Relaxed structures: Ta2CrFe3

One point defect at a time was put into Ta2CrFe3: Cr vacancy; Fe-on-Cr antisite; Ta-on-Cr antisite. The perfect cell has 24 atoms. Its lattice was held, and the atoms relaxed.

Ta2CrFe3 (R-3m), spin-polarized, relaxed in r2SCAN:
{"group": "R-3m", "cell": {"a": 4.823, "c": 12.136}, "sites": [["Cr", "3a", 0, 0, 0], ["Fe", "9d", 0, 0.5, 0.5], ["Ta", "6c", 0, 0, 0.3752]]}

A neutral Cr vacancy in Ta2CrFe3 (R-3m), 24-atom cell, spin-polarized, relaxed in r2SCAN:
{"group": "R-3m", "cell": {"a": 9.645, "c": 12.136}, "sites": [["Cr", "9e", 0, 0.5, 0], ["Fe", "18g", 0, 0.2503, 0.5], ["Fe", "18h", 0.0828, 0.1657, 0.1589], ["Ta", "6c", 0, 0, 0.3756], ["Ta", "18h", 0.0051, 0.5025, 0.3757]]}

A neutral Cr vacancy in Ta2CrFe3 (R-3m), 24-atom cell, spin-polarized, relaxed in PBEsol:
{"group": "R-3m", "cell": {"a": 9.608, "c": 11.322}, "sites": [["Cr", "9e", 0, 0.5, 0], ["Fe", "18g", 0, 0.2507, 0.5], ["Fe", "18h", 0.081, 0.1621, 0.1598], ["Ta", "6c", 0, 0, 0.3738], ["Ta", "18h", 0.0014, 0.5007, 0.6255]]}

A neutral Fe-on-Cr antisite in Ta2CrFe3 (R-3m), 24-atom cell, spin-polarized, relaxed in r2SCAN:
{"group": "R-3m", "cell": {"a": 9.645, "c": 12.136}, "sites": [["Cr", "9e", 0, 0.5, 0], ["Fe", "3a", 0, 0, 0], ["Fe", "18g", 0, 0.2501, 0.5], ["Fe", "18h", 0.0833, 0.1666, 0.1651], ["Ta", "6c", 0, 0, 0.3761], ["Ta", "18h", 0.0014, 0.5007, 0.3752]]}

A neutral Fe-on-Cr antisite in Ta2CrFe3 (R-3m), 24-atom cell, spin-polarized, relaxed in PBEsol:
{"group": "R-3m", "cell": {"a": 9.608, "c": 11.322}, "sites": [["Cr", "9e", 0, 0.5, 0], ["Fe", "3a", 0, 0, 0], ["Fe", "18g", 0, 0.2503, 0.5], ["Fe", "18h", 0.0828, 0.1657, 0.1687], ["Ta", "6c", 0, 0, 0.3741], ["Ta", "18h", 0.003, 0.5015, 0.6263]]}

A neutral Ta-on-Cr antisite in Ta2CrFe3 (R-3m), 24-atom cell, spin-polarized, relaxed in r2SCAN:
{"group": "R-3m", "cell": {"a": 9.645, "c": 12.136}, "sites": [["Cr", "9e", 0, 0.5, 0], ["Fe", "18g", 0, 0.2497, 0.5], ["Fe", "18h", 0.0849, 0.1697, 0.1692], ["Ta", "3a", 0, 0, 0], ["Ta", "6c", 0, 0, 0.377], ["Ta", "18h", 0.0072, 0.5036, 0.3748]]}

A neutral Ta-on-Cr antisite in Ta2CrFe3 (R-3m), 24-atom cell, spin-polarized, relaxed in PBEsol:
{"group": "R-3m", "cell": {"a": 9.608, "c": 11.322}, "sites": [["Cr", "9e", 0, 0.5, 0], ["Fe", "18g", 0, 0.2498, 0.5], ["Fe", "18h", 0.0856, 0.1711, 0.1726], ["Ta", "3a", 0, 0, 0], ["Ta", "6c", 0, 0, 0.3761], ["Ta", "18h", 0.0054, 0.5027, 0.3736]]}
